Relaxed structures: Rh

Films of Rh with (111) faces were cut to different thicknesses. Each has the bulk's composition, and bare surfaces. The in-plane lattice was held at the bulk's, and all atoms relaxed.

Rh (Fm-3m), relaxed in rev-vdW-DF2 (VASP):
{"group": "Fm-3m", "cell": {"a": 3.805}, "sites": [["Rh", "4a", 0, 0, 0]]}

The (111) surface of Rh (Fm-3m), 4.4 Å film, relaxed in r2SCAN (VASP):
2
Lattice="2.6901 0 0 -1.345 2.3297 0 0 0 15.1891" pbc="T T F"
Rh 0 1.553 6.537
Rh 1.345 0.777 8.652

The (111) surface of Rh (Fm-3m), 4.4 Å film, relaxed in rev-vdW-DF2 (VASP):
2
Lattice="2.6909 0 0 -1.3455 2.3304 0 0 0 15.1891" pbc="T T F"
Rh 0 1.554 6.534
Rh 1.345 0.777 8.655

The (111) surface of Rh (Fm-3m), 4.4 Å film, relaxed in vdW-DF-C09 (SIESTA):
2
Lattice="2.6809 0 0 -1.3405 2.3217 0 0 0 15.1891" pbc="T T F"
Rh 0 1.548 6.536
Rh 1.34 0.774 8.653

The (111) surface of Rh (Fm-3m), 6.6 Å film, relaxed in r2SCAN (VASP):
3
Lattice="2.6901 0 0 -1.345 2.3297 0 0 0 17.3781" pbc="T T F"
Rh 0 1.553 6.552
Rh 1.345 0.777 8.689
Rh 0 0 10.826

The (111) surface of Rh (Fm-3m), 6.6 Å film, relaxed in rev-vdW-DF2 (VASP):
3
Lattice="2.6909 0 0 -1.3455 2.3304 0 0 0 17.3781" pbc="T T F"
Rh 0 1.554 6.549
Rh 1.345 0.777 8.689
Rh 0 0 10.83

The (111) surface of Rh (Fm-3m), 6.6 Å film, relaxed in vdW-DF-C09 (SIESTA):
3
Lattice="2.6809 0 0 -1.3405 2.3217 0 0 0 17.3781" pbc="T T F"
Rh 0 1.548 6.554
Rh 1.34 0.774 8.689
Rh 0 0 10.824

The (111) surface of Rh (Fm-3m), 8.8 Å film, relaxed in r2SCAN (VASP):
4
Lattice="2.6901 0 0 -1.345 2.3297 0 0 0 19.5672" pbc="T T F"
Rh 0 1.553 6.541
Rh 1.345 0.777 8.706
Rh 0 0 10.861
Rh 0 1.553 13.026

The (111) surface of Rh (Fm-3m), 8.8 Å film, relaxed in PBEsol (GPAW):
4
Lattice="2.6804 0 0 -1.3402 2.3213 0 0 0 19.5672" pbc="T T F"
Rh 0 1.548 6.551
Rh 1.34 0.774 8.707
Rh 0 0 10.86
Rh 0 1.548 13.016

The (111) surface of Rh (Fm-3m), 8.8 Å film, relaxed in rev-vdW-DF2 (VASP):
4
Lattice="2.6909 0 0 -1.3455 2.3304 0 0 0 19.5672" pbc="T T F"
Rh 0 1.554 6.538
Rh 1.345 0.777 8.704
Rh 0 0 10.863
Rh 0 1.554 13.03

The (111) surface of Rh (Fm-3m), 8.8 Å film, relaxed in vdW-DF-C09 (SIESTA):
4
Lattice="2.6809 0 0 -1.3405 2.3217 0 0 0 19.5672" pbc="T T F"
Rh 0 1.548 6.551
Rh 1.34 0.774 8.708
Rh 0 0 10.859
Rh 0 1.548 13.017

The (111) surface of Rh (Fm-3m), 10.9 Å film, relaxed in r2SCAN (VASP):
5
Lattice="2.6901 0 0 -1.345 2.3297 0 0 0 21.7563" pbc="T T F"
Rh 0 1.553 6.53
Rh 1.345 0.777 8.682
Rh 0 0 10.878
Rh 0 1.553 13.074
Rh 1.345 0.777 15.227

The (111) surface of Rh (Fm-3m), 10.9 Å film, relaxed in rev-vdW-DF2 (VASP):
5
Lattice="2.6909 0 0 -1.3455 2.3304 0 0 0 21.7563" pbc="T T F"
Rh 0 1.554 6.525
Rh 1.345 0.777 8.682
Rh 0 0 10.878
Rh 0 1.554 13.074
Rh 1.345 0.777 15.231

The (111) surface of Rh (Fm-3m), 10.9 Å film, relaxed in vdW-DF-C09 (SIESTA):
5
Lattice="2.6809 0 0 -1.3405 2.3217 0 0 0 21.7563" pbc="T T F"
Rh 0 1.548 6.542
Rh 1.34 0.774 8.692
Rh 0 0 10.878
Rh 0 1.548 13.065
Rh 1.34 0.774 15.214
